Relaxed structures: Ca2Rh3As

One point defect at a time was put into Ca2Rh3As: Ca vacancy; As-on-Rh antisite; H interstitial. The perfect cell has 24 atoms. Its lattice was held, and the atoms relaxed.

Ca2Rh3As (R-3m), relaxed in PBEsol:
{"group": "R-3m", "cell": {"a": 5.485, "c": 11.84}, "sites": [["As", "3a", 0, 0, 0], ["Ca", "6c", 0, 0, 0.3733], ["Rh", "9d", 0, 0.5, 0.5]]}

A neutral Ca vacancy in Ca2Rh3As (R-3m), 24-atom cell, relaxed in r2SCAN:
{"group": "R3m", "cell": {"a": 11.047, "c": 11.92}, "sites": [["As", "3a", 0, 0, 0.0019], ["As", "9b", 0.1697, 0.3394, 0.3355], ["Ca", "3a", 0, 0, 0.5856], ["Ca", "9b", 0.1673, 0.3346, 0.7076], ["Ca", "9b", 0.1829, 0.3658, 0.9689], ["Rh", "9b", 0.0833, 0.1667, 0.162], ["Rh", "9b", 0.1616, 0.0808, 0.8292], ["Rh", "18c", 0.0021, 0.258, 0.505]]}

A neutral Ca vacancy in Ca2Rh3As (R-3m), 24-atom cell, relaxed in PBEsol:
{"group": "R3m", "cell": {"a": 10.97, "c": 11.84}, "sites": [["As", "3a", 0, 0, 0.0008], ["As", "9b", 0.1682, 0.3364, 0.3351], ["Ca", "3a", 0, 0, 0.5855], ["Ca", "9b", 0.1669, 0.3338, 0.7081], ["Ca", "9b", 0.1798, 0.3595, 0.9676], ["Rh", "9b", 0.0829, 0.1657, 0.1641], ["Rh", "9b", 0.1624, 0.0812, 0.8297], ["Rh", "18c", 0.0017, 0.2577, 0.5044]]}

A neutral As-on-Rh antisite in Ca2Rh3As (R-3m), 24-atom cell, relaxed in r2SCAN:
{"group": "C2/m", "cell": {"a": 10.19, "b": 11.047, "c": 7.515, "beta": 96.83}, "sites": [["As", "2a", 0, 0, 0], ["As", "4h", 0, 0.2504, 0.5], ["As", "4i", 0.2352, 0.5, 0.0055], ["Ca", "4i", 0.121, 0.5, 0.3738], ["Ca", "4i", 0.1261, 0, 0.3807], ["Ca", "8j", 0.1289, 0.2505, 0.1283], ["Rh", "2b", 0, 0.5, 0], ["Rh", "4f", 0.25, 0.25, 0.5], ["Rh", "8j", 0.1222, 0.1253, 0.7532], ["Rh", "8j", 0.1245, 0.3752, 0.7491]]}

A neutral As-on-Rh antisite in Ca2Rh3As (R-3m), 24-atom cell, relaxed in PBEsol:
{"group": "C2/m", "cell": {"a": 10.12, "b": 10.97, "c": 7.463, "beta": 96.82}, "sites": [["As", "2a", 0, 0, 0], ["As", "4h", 0, 0.2503, 0.5], ["As", "4i", 0.2361, 0.5, 0.0049], ["Ca", "4i", 0.1219, 0.5, 0.3744], ["Ca", "4i", 0.1265, 0, 0.3809], ["Ca", "8j", 0.1283, 0.2508, 0.1275], ["Rh", "2b", 0, 0.5, 0], ["Rh", "4f", 0.25, 0.25, 0.5], ["Rh", "8j", 0.1218, 0.1253, 0.7537], ["Rh", "8j", 0.1244, 0.3752, 0.7487]]}

A neutral H interstitial in Ca2Rh3As (R-3m), 24-atom cell, relaxed in r2SCAN:
25
Lattice="0 6.3782 3.9732 -5.5237 -3.1891 3.9732 5.5237 -3.1891 3.9732" pbc="T T T"
Rh -1.354 0.767 1.951
Ca -2.738 -1.622 3.441
Ca 2.789 -1.656 3.477
Ca -0.005 3.182 3.477
Ca 0.121 0.029 4.346
H -1.545 -0.932 5.334
Rh -1.337 -2.486 5.929
Rh -4.123 -2.421 5.899
Rh 1.423 -2.443 5.913
Rh -2.786 0.024 5.929
Rh 2.78 -0.027 5.919
Rh -4.139 2.346 5.929
Rh -1.369 2.393 5.913
Rh 1.402 2.36 5.919
Rh 0.023 4.761 5.924
Ca 0.003 -0.039 7.411
As -2.743 -1.624 7.902
As 2.782 -1.596 7.887
As 0.044 3.146 7.887
Ca 0.032 -3.226 8.393
Ca -2.743 1.58 8.393
Ca 2.769 1.558 8.37
Rh -1.365 -0.829 9.879
Rh -0.003 1.56 9.902
As 0.019 -0.03 11.87

A neutral H interstitial in Ca2Rh3As (R-3m), 24-atom cell, relaxed in PBEsol:
25
Lattice="0 6.3338 3.9467 -5.4852 -3.1669 3.9467 5.4852 -3.1669 3.9467" pbc="T T T"
Rh -1.346 0.761 1.94
Ca -2.726 -1.614 3.406
Ca 2.77 -1.644 3.447
Ca -0.004 3.16 3.447
Ca 0.124 0.032 4.329
H -1.546 -0.933 5.255
Rh -1.334 -2.469 5.896
Rh -4.094 -2.404 5.861
Rh 1.411 -2.421 5.874
Rh -2.77 0.018 5.896
Rh 2.765 -0.027 5.88
Rh -4.107 2.333 5.888
Rh 1.394 2.347 5.88
Rh -1.356 2.372 5.874
Rh 0.021 4.727 5.887
Ca 0.004 -0.038 7.355
As 2.765 -1.589 7.84
As 0.041 3.128 7.84
As -2.721 -1.612 7.853
Ca 0.033 -3.203 8.346
Ca 2.751 1.548 8.32
Ca -2.722 1.57 8.346
Rh -1.353 -0.822 9.815
Rh 0.002 1.55 9.835
As 0.018 -0.03 11.794
